Relaxed structures: CoAl

The amount of B in CoAl was varied, by putting it in place of one Al atom in cells of 64, 32 and 16 atoms. In each cell the atoms and the lattice relaxed.

CoAl (Pm-3m), relaxed in rSCAN (GPAW):
{"group": "Pm-3m", "cell": {"a": 2.826}, "sites": [["Al", "1a", 0, 0, 0], ["Co", "1b", 0.5, 0.5, 0.5]]}

B substituting for Al in CoAl (Pm-3m), 3.12% B, relaxed in r2SCAN (our DFT code):
{"group": "Im-3m", "cell": {"a": 11.253}, "sites": [["Al", "6b", 0, 0, 0.5], ["Al", "8c", 0.25, 0.25, 0.25], ["Al", "12d", 0, 0.25, 0.5], ["Al", "12e", 0, 0, 0.2513], ["Al", "24h", 0, 0.2488, 0.2488], ["B", "2a", 0, 0, 0], ["Co", "16f", 0.1192, 0.1192, 0.1192], ["Co", "48k", 0.1252, 0.1252, 0.3748]]}

B substituting for Al in CoAl (Pm-3m), 3.12% B, relaxed in PBEsol (our DFT code):
{"group": "Im-3m", "cell": {"a": 11.251}, "sites": [["Al", "6b", 0, 0, 0.5], ["Al", "8c", 0.25, 0.25, 0.25], ["Al", "12d", 0, 0.25, 0.5], ["Al", "12e", 0, 0, 0.2517], ["Al", "24h", 0, 0.2486, 0.2486], ["B", "2a", 0, 0, 0], ["Co", "16f", 0.1185, 0.1185, 0.1185], ["Co", "48k", 0.1252, 0.3747, 0.3747]]}

B substituting for Al in CoAl (Pm-3m), 6.25% B, relaxed in r2SCAN (our DFT code):
{"group": "Fm-3m", "cell": {"a": 11.212}, "sites": [["Al", "4b", 0, 0, 0.5], ["Al", "8c", 0.25, 0.25, 0.25], ["Al", "24d", 0, 0.25, 0.25], ["Al", "24e", 0, 0, 0.2506], ["B", "4a", 0, 0, 0], ["Co", "32f", 0.12, 0.12, 0.12], ["Co", "32f", 0.1251, 0.1251, 0.3749]]}

B substituting for Al in CoAl (Pm-3m), 6.25% B, relaxed in PBEsol (our DFT code):
{"group": "Fm-3m", "cell": {"a": 11.209}, "sites": [["Al", "4b", 0, 0, 0.5], ["Al", "8c", 0.25, 0.25, 0.25], ["Al", "24d", 0, 0.25, 0.25], ["Al", "24e", 0, 0, 0.251], ["B", "4a", 0, 0, 0], ["Co", "32f", 0.1194, 0.1194, 0.1194], ["Co", "32f", 0.1253, 0.1253, 0.3747]]}

B substituting for Al in CoAl (Pm-3m), 12.5% B, relaxed in r2SCAN (our DFT code):
{"group": "Pm-3m", "cell": {"a": 5.565}, "sites": [["Al", "1b", 0.5, 0.5, 0.5], ["Al", "3c", 0, 0.5, 0.5], ["Al", "3d", 0, 0, 0.5], ["B", "1a", 0, 0, 0], ["Co", "8g", 0.2405, 0.2405, 0.2405]]}

B substituting for Al in CoAl (Pm-3m), 12.5% B, relaxed in PBEsol (our DFT code):
{"group": "Pm-3m", "cell": {"a": 5.563}, "sites": [["Al", "1b", 0.5, 0.5, 0.5], ["Al", "3c", 0, 0.5, 0.5], ["Al", "3d", 0, 0, 0.5], ["B", "1a", 0, 0, 0], ["Co", "8g", 0.2398, 0.2398, 0.2398]]}

B substituting for Al in CoAl (Pm-3m), 12.5% B, relaxed in rSCAN (GPAW):
{"group": "Pm-3m", "cell": {"a": 5.571}, "sites": [["Al", "1b", 0.5, 0.5, 0.5], ["Al", "3c", 0, 0.5, 0.5], ["Al", "3d", 0, 0, 0.5], ["B", "1a", 0, 0, 0], ["Co", "8g", 0.2404, 0.2404, 0.2404]]}
